Relaxed structures: ZnSiN2

In ZnSiN2, one Zn atom in 8 was replaced by Co or Ni. All runs used one cell of 32 atoms, in which the atoms and the lattice relaxed.

Co substituting for Zn in ZnSiN2 (Pna21), 1 in 8, spin-polarized, relaxed in HSE06:
32
Lattice="-5.2395 -0.0015 -5.0159 5.2395 0.0014 -5.0158 -0.0018 -6.2691 -5.016" pbc="T T T"
N 0.567 -5.311 -13.018
Si -0.378 -3.921 -12.539
N -2.909 -5.653 -10.8
N 2.33 -5.652 -10.801
N -0.289 -3.755 -10.802
Zn 0.438 -5.49 -10.034
Zn -2.182 -3.915 -10.036
Zn 3.063 -3.915 -10.037
Si 0.378 -2.353 -10.03
N 0.287 -2.518 -8.294
N 0.565 -5.314 -7.986
N -2.053 -4.09 -7.994
N 3.186 -4.089 -7.995
Si -3.001 -5.484 -7.522
Si 2.242 -5.482 -7.52
Si -0.381 -3.916 -7.519
Zn -3.061 -2.356 -7.528
Zn 2.178 -2.355 -7.528
Zn -0.437 -0.776 -7.533
N -0.286 -3.747 -5.785
N -3.187 -2.18 -5.487
N 2.051 -2.178 -5.486
N -0.567 -0.953 -5.488
N 4.669 -0.959 -5.486
Co 0.437 -5.498 -5.038
Si 0.377 -2.347 -5.012
Si -2.24 -0.786 -5.012
Si 2.996 -0.786 -5.012
N 0.286 -2.516 -3.276
N -2.333 -0.618 -3.277
N 2.906 -0.616 -3.277
Zn -0.443 -0.781 -2.509

Co substituting for Zn in ZnSiN2 (Pna21), 1 in 8, spin-polarized, relaxed in PBEsol:
32
Lattice="-5.2326 -0.0018 -5.0186 5.2339 0.0036 -5.02 -0.0026 -6.231 -5.0182" pbc="T T T"
N 0.557 -5.288 -13.047
Si -0.385 -3.893 -12.552
N -2.931 -5.607 -10.797
N 2.313 -5.603 -10.805
N -0.304 -3.738 -10.805
Zn 0.433 -5.454 -10.04
Zn -2.188 -3.893 -10.034
Zn 3.071 -3.899 -10.036
Si 0.387 -2.336 -10.035
N 0.298 -2.49 -8.292
N -2.32 -0.624 -8.29
N 0.554 -5.294 -8.012
N -2.059 -4.052 -8.01
N 3.169 -4.049 -8.011
Si -3.004 -5.451 -7.531
Si 2.229 -5.448 -7.525
Si -0.383 -3.894 -7.524
Zn -3.056 -2.34 -7.524
Zn 2.176 -2.335 -7.524
Zn -0.435 -0.768 -7.537
N -0.284 -3.748 -5.779
N -3.17 -2.187 -5.5
N 2.061 -2.173 -5.501
N -0.56 -0.937 -5.508
N 4.682 -0.927 -5.496
Co 0.437 -5.466 -5.025
Si 0.385 -2.333 -5.014
Si -2.237 -0.782 -5.013
Si 3.001 -0.773 -5.015
N 0.295 -2.485 -3.271
N -2.315 -0.627 -3.271
Zn -0.437 -0.772 -2.497

Co substituting for Zn in ZnSiN2 (Pna21), 1 in 8, spin-polarized, relaxed in r2SCAN:
32
Lattice="-5.2337 -0.0016 -5.0182 5.234 0.0019 -5.0185 -0.0019 -6.256 -5.0182" pbc="T T T"
N 0.563 -5.303 -13.028
Si -0.381 -3.911 -12.546
N -2.912 -5.639 -10.804
N 2.323 -5.637 -10.806
N -0.294 -3.748 -10.806
Zn 0.434 -5.477 -10.038
Zn -2.185 -3.908 -10.037
Zn 3.062 -3.91 -10.039
Si 0.381 -2.348 -10.034
N 0.291 -2.51 -8.298
N -2.327 -0.618 -8.296
N 0.561 -5.306 -7.996
N -2.054 -4.078 -8.002
N 3.178 -4.076 -8.003
Si -3 -5.473 -7.526
Si 2.236 -5.471 -7.524
Si -0.382 -3.908 -7.522
Zn -3.055 -2.35 -7.528
Zn 2.178 -2.348 -7.528
Zn -0.434 -0.774 -7.536
N -0.288 -3.743 -5.787
N -3.179 -2.181 -5.493
N 2.053 -2.176 -5.493
N 4.669 -0.951 -5.492
N -0.564 -0.948 -5.495
Co 0.435 -5.486 -5.035
Si 0.38 -2.342 -5.013
Si -2.237 -0.785 -5.013
Si 2.996 -0.781 -5.014
N 0.289 -2.507 -3.277
N -2.325 -0.619 -3.277
Zn -0.438 -0.778 -2.505

Co substituting for Zn in ZnSiN2 (Pna21), 1 in 8, spin-polarized, relaxed in r2SCAN+rVV10:
32
Lattice="-5.2234 -0.0016 -5.01 5.2238 0.002 -5.0104 -0.002 -6.2435 -5.01" pbc="T T T"
N 0.56 -5.294 -13.009
Si -0.381 -3.903 -12.525
N -2.908 -5.626 -10.786
N 2.317 -5.624 -10.788
N -0.295 -3.742 -10.788
Zn 0.432 -5.466 -10.021
Zn -2.183 -3.9 -10.02
Zn 3.055 -3.902 -10.022
Si 0.381 -2.344 -10.017
N 0.292 -2.503 -8.283
N -2.321 -0.619 -8.281
N 0.558 -5.297 -7.985
N -2.052 -4.068 -7.99
N 3.17 -4.066 -7.991
Si -2.995 -5.462 -7.514
Si 2.231 -5.46 -7.512
Si -0.382 -3.9 -7.51
Zn -3.047 -2.345 -7.515
Zn 2.176 -2.343 -7.515
Zn -0.431 -0.772 -7.523
N -0.288 -3.737 -5.776
N -3.171 -2.179 -5.485
N 2.051 -2.173 -5.485
N -0.56 -0.944 -5.488
N 4.662 -0.947 -5.485
Co 0.433 -5.474 -5.026
Si 0.38 -2.337 -5.005
Si -2.231 -0.783 -5.005
Si 2.991 -0.78 -5.006
N 0.29 -2.5 -3.27
N -2.319 -0.62 -3.271
Zn -0.436 -0.777 -2.5

Ni substituting for Zn in ZnSiN2 (Pna21), 1 in 8, spin-polarized, relaxed in HSE06:
32
Lattice="-5.2254 -0.0016 -5.0042 5.2267 0.0055 -5.0056 -0.0036 -6.2884 -5.0025" pbc="T T T"
N 0.566 -5.322 -13.021
Si -0.372 -3.932 -12.516
N -2.927 -5.671 -10.759
N 2.331 -5.668 -10.778
N -0.279 -3.774 -10.778
Zn 0.437 -5.506 -10.006
Zn -2.185 -3.93 -10.014
Zn 3.055 -3.923 -10.013
Si 0.384 -2.368 -10.006
N 0.291 -2.527 -8.273
N -2.327 -0.614 -8.269
N 0.556 -5.328 -7.955
N -2.049 -4.101 -7.973
N 3.175 -4.103 -7.971
Si -2.995 -5.501 -7.513
Si 2.233 -5.498 -7.493
Si -0.379 -3.92 -7.499
Zn -3.048 -2.361 -7.511
Zn 2.179 -2.359 -7.508
Zn -0.424 -0.77 -7.524
N -0.276 -3.734 -5.767
N -3.17 -2.193 -5.472
N 2.051 -2.179 -5.47
N 4.667 -0.981 -5.464
N -0.565 -0.942 -5.475
Ni 0.387 -5.507 -5.065
Si 0.378 -2.338 -4.996
Si -2.243 -0.786 -4.997
Si 2.993 -0.788 -4.998
N 0.283 -2.519 -3.264
N -2.324 -0.622 -3.264
Zn -0.44 -0.786 -2.498

Ni substituting for Zn in ZnSiN2 (Pna21), 1 in 8, spin-polarized, relaxed in PBEsol:
32
Lattice="-5.2138 -0.0019 -5.0039 5.22 0.009 -5.0103 -0.0035 -6.2573 -5.0027" pbc="T T T"
N 0.557 -5.304 -13.047
Si -0.374 -3.906 -12.526
N -2.942 -5.632 -10.752
N 2.317 -5.627 -10.78
N -0.289 -3.765 -10.779
Zn 0.435 -5.476 -10.008
Zn -2.186 -3.913 -10.009
Zn 3.067 -3.915 -10.009
Si 0.397 -2.358 -10.008
N 0.305 -2.501 -8.268
N -2.31 -0.62 -8.263
N 0.547 -5.311 -7.978
N -2.052 -4.068 -7.985
N 3.158 -4.068 -7.984
Si -2.993 -5.475 -7.518
Si 2.221 -5.469 -7.497
Si -0.379 -3.899 -7.5
Zn -3.038 -2.347 -7.505
Zn 2.179 -2.341 -7.502
Zn -0.417 -0.762 -7.524
N -0.275 -3.726 -5.76
N -3.147 -2.205 -5.483
N 2.063 -2.175 -5.483
N 4.68 -0.959 -5.473
N -0.557 -0.922 -5.491
Ni 0.371 -5.479 -5.064
Si 0.386 -2.321 -4.997
Si -2.238 -0.785 -4.996
Si 3 -0.777 -5.001
N 0.292 -2.489 -3.257
N -2.305 -0.632 -3.255
Zn -0.433 -0.775 -2.482

Ni substituting for Zn in ZnSiN2 (Pna21), 1 in 8, spin-polarized, relaxed in r2SCAN:
32
Lattice="-5.2185 -0.0015 -5.0056 5.2206 0.0073 -5.0078 -0.0042 -6.2779 -5.0032" pbc="T T T"
N 0.562 -5.315 -13.029
Si -0.373 -3.923 -12.521
N -2.928 -5.658 -10.76
N 2.325 -5.655 -10.781
N -0.282 -3.77 -10.782
Zn 0.433 -5.495 -10.007
Zn -2.187 -3.925 -10.014
Zn 3.053 -3.92 -10.012
Si 0.388 -2.365 -10.009
N 0.295 -2.519 -8.274
N -2.32 -0.614 -8.27
N 0.552 -5.321 -7.962
N -2.049 -4.091 -7.979
N 3.167 -4.092 -7.976
Si -2.993 -5.493 -7.515
Si 2.227 -5.488 -7.494
Si -0.38 -3.911 -7.501
Zn -3.041 -2.356 -7.51
Zn 2.179 -2.352 -7.507
Zn -0.419 -0.767 -7.525
N -0.279 -3.726 -5.769
N -3.16 -2.195 -5.477
N 2.052 -2.177 -5.475
N 4.666 -0.977 -5.468
N -0.562 -0.935 -5.48
Ni 0.373 -5.495 -5.071
Si 0.38 -2.332 -4.997
Si -2.239 -0.784 -4.997
Si 2.993 -0.784 -4.999
N 0.285 -2.511 -3.263
N -2.316 -0.624 -3.263
Zn -0.435 -0.784 -2.492

Ni substituting for Zn in ZnSiN2 (Pna21), 1 in 8, spin-polarized, relaxed in r2SCAN+rVV10:
32
Lattice="-5.2079 -0.0015 -4.9972 5.2101 0.0075 -4.9995 -0.0043 -6.2658 -4.9947" pbc="T T T"
N 0.559 -5.307 -13.011
Si -0.373 -3.915 -12.5
N 2.318 -5.643 -10.762
N -0.283 -3.765 -10.762
N -2.925 -5.646 -10.74
Zn 0.431 -5.484 -9.989
Zn -2.184 -3.917 -9.997
Zn 3.046 -3.913 -9.994
Si 0.388 -2.361 -9.992
N 0.296 -2.512 -8.259
N -2.314 -0.615 -8.254
N -2.047 -4.081 -7.967
N 3.158 -4.082 -7.964
N 0.548 -5.312 -7.95
Si -2.988 -5.482 -7.503
Si 2.221 -5.478 -7.481
Si -0.38 -3.903 -7.489
Zn -3.033 -2.351 -7.497
Zn 2.177 -2.347 -7.493
Zn -0.416 -0.765 -7.512
N -0.279 -3.72 -5.758
N -3.151 -2.193 -5.469
N 2.05 -2.174 -5.467
N 4.659 -0.974 -5.461
N -0.558 -0.931 -5.473
Ni 0.368 -5.484 -5.063
Si 0.38 -2.327 -4.988
Si -2.234 -0.783 -4.989
Si 2.988 -0.783 -4.991
N 0.286 -2.505 -3.256
N -2.31 -0.625 -3.256
Zn -0.433 -0.782 -2.487
